Computed properties of Ge6STe5 (P-3m1)

This crystal was derived from Pb6STe5 (P-3m1; itself made from PbTe by substitution) by replacing Pb by Ge.

How was it computed?
r2SCAN: meta-GGA DFT (our DFT code), gave the structure
HSE06: hybrid DFT (VASP), at the r2SCAN geometry
PBEsol: plane-wave DFT (our DFT code), relaxed for itself

Computing times, on virtual CPUs of a shared AMD EPYC server
Method | k-points | One run
r2SCAN (our DFT code) | 7×7×1 | 39 s on 1 CPU
PBEsol (our DFT code) | 7×7×1 | 25 s on 1 CPU
MN15-L (VASP) | 7×7×1 | not given
r2SCAN+rVV10+SOC (our DFT code) | 7×7×1 | 34 s on 2 CPUs
HSE06 (VASP) | 4×4×1 | not given
HISS+SOC (our DFT code) | 4×4×1 | 4.8 min on 6 CPUs
One run is the wall time to compute the 12-atom cell from scratch, at fixed geometry with those k-points, plus any analysis of its bands, orbitals and charges, which differs between methods.

A machine-learned potential finds that this structure, once disturbed, distorts and gains at least 29 meV per atom. Spin-orbit coupling is left out of the properties listed below, though the crystal holds Te. The formation energy's elemental references include the S8 molecule.

What does the calculation predict?
Property | r2SCAN | HSE06 | PBEsol
Band gap (eV) | 0.13 | 0.46 | 0.10
Formation energy (eV/atom) | −0.001 | n/a | −0.102
Volume per atom (Å³) | 25.43 | n/a | 24.55
Bulk modulus (GPa) | n/a | n/a | 57
Shear modulus (GPa) | n/a | n/a | 44

The r2SCAN gap is so narrow that the bands may be crossed or inverted.

What is known of its stability?
The polar vibrations of monochalcogenides of Ge, Sn or Pb are sensitive to the pseudopotential, the basis and, with a narrow gap or none, the k-mesh. Under one functional, two programs can differ on them by tens of cm⁻¹, and even on whether the cell is stable, so a difference between methods needn't come from the functional. At 0 K, r2SCAN finds it unstable, with imaginary vibration at the zone centre (down to 142i cm⁻¹).

Where are the atoms?
{"space_group": "P-3m1 (No. 164)", "abc_angstrom": [4.163, 4.163, 20.331], "angles": [90, 90, 120], "sites": [["S", "1b", 0, 0, 0.5], ["Te", "2d", 0.3333, 0.6667, 0.1719], ["Te", "1a", 0, 0, 0], ["Te", "2d", 0.6667, 0.3333, 0.3445], ["Ge", "2d", 0.6667, 0.3333, 0.0861], ["Ge", "2c", 0, 0, 0.2584], ["Ge", "2d", 0.3333, 0.6667, 0.4307]]}